Relaxed structures: PbCdSe2

Biaxial strain was applied to PbCdSe2 in the (0001) plane. Positive strain is tensile. Indices refer to the conventional cell of the ordered crystal (R-3m). The atoms and the rest of the lattice relaxed, so that the only stress is the imposed one.

PbCdSe2 (R-3m), unstable to distortion according to a learned potential, relaxed in r2SCAN (our DFT code):
{"group": "R-3m", "cell": {"a": 4.185, "c": 41.193}, "sites": [["Cd", "6c", 0, 0, 0.3718], ["Pb", "6c", 0, 0, 0.1215], ["Se", "3a", 0, 0, 0], ["Se", "3b", 0, 0, 0.5], ["Se", "6c", 0, 0, 0.2575]]}

PbCdSe2 (R-3m), unstable to distortion according to a learned potential, relaxed in PBEsol (VASP):
{"group": "R-3m", "cell": {"a": 4.147, "c": 40.626}, "sites": [["Cd", "6c", 0, 0, 0.3719], ["Pb", "6c", 0, 0, 0.1214], ["Se", "3a", 0, 0, 0], ["Se", "3b", 0, 0, 0.5], ["Se", "6c", 0, 0, 0.2576]]}

PbCdSe2 (R-3m), unstable to distortion according to a learned potential, relaxed in PBE (our DFT code):
{"group": "R-3m", "cell": {"a": 4.223, "c": 41.397}, "sites": [["Cd", "6c", 0, 0, 0.3719], ["Pb", "6c", 0, 0, 0.1215], ["Se", "3a", 0, 0, 0], ["Se", "3b", 0, 0, 0.5], ["Se", "6c", 0, 0, 0.2574]]}

PbCdSe2 (R-3m), -1.5% biaxial strain in the (0001) plane, relaxed in r2SCAN (our DFT code):
{"group": "R-3m", "cell": {"a": 4.122, "c": 41.8}, "sites": [["Cd", "6c", 0, 0, 0.3717], ["Pb", "6c", 0, 0, 0.1215], ["Se", "3a", 0, 0, 0], ["Se", "3b", 0, 0, 0.5], ["Se", "6c", 0, 0, 0.2576]]}

PbCdSe2 (R-3m), -1.5% biaxial strain in the (0001) plane, relaxed in PBEsol (VASP):
{"group": "R-3m", "cell": {"a": 4.085, "c": 41.28}, "sites": [["Cd", "6c", 0, 0, 0.3718], ["Pb", "6c", 0, 0, 0.1214], ["Se", "3a", 0, 0, 0], ["Se", "3b", 0, 0, 0.5], ["Se", "6c", 0, 0, 0.2576]]}

PbCdSe2 (R-3m), +1.5% biaxial strain in the (0001) plane, relaxed in r2SCAN (our DFT code):
{"group": "R-3m", "cell": {"a": 4.248, "c": 40.586}, "sites": [["Cd", "6c", 0, 0, 0.3719], ["Pb", "6c", 0, 0, 0.1215], ["Se", "3a", 0, 0, 0], ["Se", "3b", 0, 0, 0.5], ["Se", "6c", 0, 0, 0.2575]]}

PbCdSe2 (R-3m), +1.5% biaxial strain in the (0001) plane, relaxed in PBEsol (VASP):
{"group": "R-3m", "cell": {"a": 4.209, "c": 39.971}, "sites": [["Cd", "6c", 0, 0, 0.3719], ["Pb", "6c", 0, 0, 0.1214], ["Se", "3a", 0, 0, 0], ["Se", "3b", 0, 0, 0.5], ["Se", "6c", 0, 0, 0.2576]]}

PbCdSe2 (R-3m), +3% biaxial strain in the (0001) plane, relaxed in r2SCAN (our DFT code):
{"group": "R-3m", "cell": {"a": 4.311, "c": 39.979}, "sites": [["Cd", "6c", 0, 0, 0.3719], ["Pb", "6c", 0, 0, 0.1215], ["Se", "3a", 0, 0, 0], ["Se", "3b", 0, 0, 0.5], ["Se", "6c", 0, 0, 0.2574]]}

PbCdSe2 (R-3m), +3% biaxial strain in the (0001) plane, relaxed in PBEsol (VASP):
{"group": "R-3m", "cell": {"a": 4.272, "c": 39.316}, "sites": [["Cd", "6c", 0, 0, 0.372], ["Pb", "6c", 0, 0, 0.1214], ["Se", "3a", 0, 0, 0], ["Se", "3b", 0, 0, 0.5], ["Se", "6c", 0, 0, 0.2575]]}

PbCdSe2 (R-3m), +3% biaxial strain in the (0001) plane, relaxed in PBE (our DFT code):
{"group": "R-3m", "cell": {"a": 4.35, "c": 40.187}, "sites": [["Cd", "6c", 0, 0, 0.3721], ["Pb", "6c", 0, 0, 0.1215], ["Se", "3a", 0, 0, 0], ["Se", "3b", 0, 0, 0.5], ["Se", "6c", 0, 0, 0.2573]]}

PbCdSe2 (R-3m), +3% biaxial strain in the (0001) plane, other dimensions held, relaxed in r2SCAN (our DFT code):
{"group": "R-3m", "cell": {"a": 4.311, "c": 41.192}, "sites": [["Cd", "6c", 0, 0, 0.3719], ["Pb", "6c", 0, 0, 0.1215], ["Se", "3a", 0, 0, 0], ["Se", "3b", 0, 0, 0.5], ["Se", "6c", 0, 0, 0.2574]]}

PbCdSe2 (R-3m), +3% biaxial strain in the (0001) plane, other dimensions held, relaxed in PBEsol (VASP):
{"group": "R-3m", "cell": {"a": 4.272, "c": 40.626}, "sites": [["Cd", "6c", 0, 0, 0.372], ["Pb", "6c", 0, 0, 0.1215], ["Se", "3a", 0, 0, 0], ["Se", "3b", 0, 0, 0.5], ["Se", "6c", 0, 0, 0.2575]]}
